Computed properties of Sc4InC2Pb (P-6m2)

Sc4InC2Pb was derived from Sc4GaC2Sb (P-6m2) by replacing Sb by Pb, then replacing Ga by In.

We optimised the atoms and lattice with plane-wave r2SCAN in our DFT code, keeping the symmetry. For comparison we relaxed it with the hybrid HSE06 (our DFT code) and PBEsol (our DFT code).

Computing times, on virtual CPUs of a shared AMD EPYC server
Method | k-points | One run
r2SCAN (our DFT code) | 14×14×3 | 71 s on 1 CPU
PBEsol (our DFT code) | 14×14×3 | 45 s on 1 CPU
LAK (VASP) | 14×14×3 | not given
r2SCAN-L (VASP) | 14×14×3 | not given
HSE06 (our DFT code) | 11×11×3 | 54 s on 6 CPUs
One run is the wall time to compute the 8-atom cell from scratch, at fixed geometry with those k-points, plus any analysis of its bands, orbitals and charges, which differs between methods.

The formation energy's elemental references include diamond-cubic C. HSE06 tends to make a metal's bands too wide and its moments too large, so a GGA is often nearer to measurement. The density of states is a broadened average over interpolated bands, and can be 20% or more from the value at the Fermi level itself.

data_Sc4InC2Pb
_symmetry_space_group_name_H-M 'P-6m2'
_symmetry_Int_Tables_number 187
_cell_length_a 3.379
_cell_length_b 3.379
_cell_length_c 15.09
_cell_angle_alpha 90
_cell_angle_beta 90
_cell_angle_gamma 120
loop_
_atom_site_label
_atom_site_fract_x
_atom_site_fract_y
_atom_site_fract_z
C1 0.3333 0.6667 0.2519
Sc1 0.6667 0.3333 0.33
Sc2 0 0 0.1692
In1 0.6667 0.3333 0
Pb1 0 0 0.5

Formation energy (eV/atom): r2SCAN gives −0.766, HSE06 gives −0.741, PBEsol gives −0.638
Volume per atom (Å³): r2SCAN gives 18.65, HSE06 gives 18.60, PBEsol gives 18.18
Bulk modulus (GPa): r2SCAN gives 93, HSE06 gives 95, PBEsol gives 92
Density of states at E_F (states/eV per atom): r2SCAN gives 0.33, HSE06 gives 0.24, PBEsol gives 0.48
Shear modulus (GPa): r2SCAN gives 62, HSE06 gives 66, PBEsol gives 59
Debye temperature from elasticity (K): r2SCAN gives 404, HSE06 gives 417, PBEsol gives 394

It has no band gap in r2SCAN, and the states at the Fermi level are mainly Sc d. It has none in HSE06 either.

At 0 K, PBEsol finds no imaginary vibration at the zone centre.